Relaxed structures: Cd2SeTe

In Cd2SeTe, one Te atom in 8 was replaced by S or Bi. All runs used one cell of 32 atoms, in which the atoms and the lattice relaxed.

S substituting for Te in Cd2SeTe (I-42d), 1 in 8, relaxed in r2SCAN (VASP):
{"group": "I-4", "cell": {"a": 8.924, "c": 25.147}, "sites": [["Cd", "8g", 0.009, 0.257, 0.6934], ["Cd", "8g", 0.0111, 0.7357, 0.9387], ["Cd", "8g", 0.0111, 0.2375, 0.1873], ["Cd", "8g", 0.0116, 0.7441, 0.4343], ["S", "2d", 0, 0.5, 0.75], ["Se", "4e", 0, 0, 0.2508], ["Se", "4f", 0, 0.5, 0.0039], ["Se", "8g", 0.2441, 0.2549, 0.6272], ["Te", "2a", 0, 0, 0], ["Te", "2b", 0, 0, 0.5], ["Te", "2c", 0, 0.5, 0.25], ["Te", "8g", 0.2457, 0.2542, 0.8733]]}

S substituting for Te in Cd2SeTe (I-42d), 1 in 8, relaxed in PBEsol (VASP):
{"group": "I-4", "cell": {"a": 8.848, "c": 24.917}, "sites": [["Cd", "8g", 0.0085, 0.2572, 0.6934], ["Cd", "8g", 0.0108, 0.7359, 0.9387], ["Cd", "8g", 0.0111, 0.2377, 0.1873], ["Cd", "8g", 0.0118, 0.7443, 0.4343], ["S", "2d", 0, 0.5, 0.75], ["Se", "4e", 0, 0, 0.2508], ["Se", "4f", 0, 0.5, 0.0039], ["Se", "8g", 0.2439, 0.2551, 0.6272], ["Te", "2a", 0, 0, 0], ["Te", "2b", 0, 0, 0.5], ["Te", "2c", 0, 0.5, 0.25], ["Te", "8g", 0.246, 0.254, 0.8733]]}

Bi substituting for Te in Cd2SeTe (I-42d), 1 in 8, spin-polarized, relaxed in r2SCAN (VASP):
{"group": "I-4", "cell": {"a": 8.928, "c": 25.746}, "sites": [["Bi", "2d", 0, 0.5, 0.75], ["Cd", "8g", 0.0105, 0.7362, 0.4392], ["Cd", "8g", 0.0105, 0.7416, 0.9366], ["Cd", "8g", 0.011, 0.2388, 0.188], ["Cd", "8g", 0.012, 0.2396, 0.6853], ["Se", "4e", 0, 0, 0.2508], ["Se", "4f", 0, 0.5, 0.5023], ["Se", "8g", 0.2468, 0.2526, 0.124], ["Te", "2a", 0, 0, 0], ["Te", "2b", 0, 0, 0.5], ["Te", "2c", 0, 0.5, 0.25], ["Te", "8g", 0.2475, 0.7475, 0.1244]]}

Bi substituting for Te in Cd2SeTe (I-42d), 1 in 8, spin-polarized, relaxed in PBEsol (VASP):
{"group": "I-4", "cell": {"a": 8.852, "c": 25.497}, "sites": [["Bi", "2d", 0, 0.5, 0.75], ["Cd", "8g", 0.0103, 0.7363, 0.4393], ["Cd", "8g", 0.0104, 0.7419, 0.9365], ["Cd", "8g", 0.0108, 0.239, 0.188], ["Cd", "8g", 0.0118, 0.2394, 0.6853], ["Se", "4e", 0, 0, 0.2507], ["Se", "4f", 0, 0.5, 0.5025], ["Se", "8g", 0.2468, 0.2529, 0.1241], ["Te", "2a", 0, 0, 0], ["Te", "2b", 0, 0, 0.5], ["Te", "2c", 0, 0.5, 0.25], ["Te", "8g", 0.2474, 0.2524, 0.3755]]}
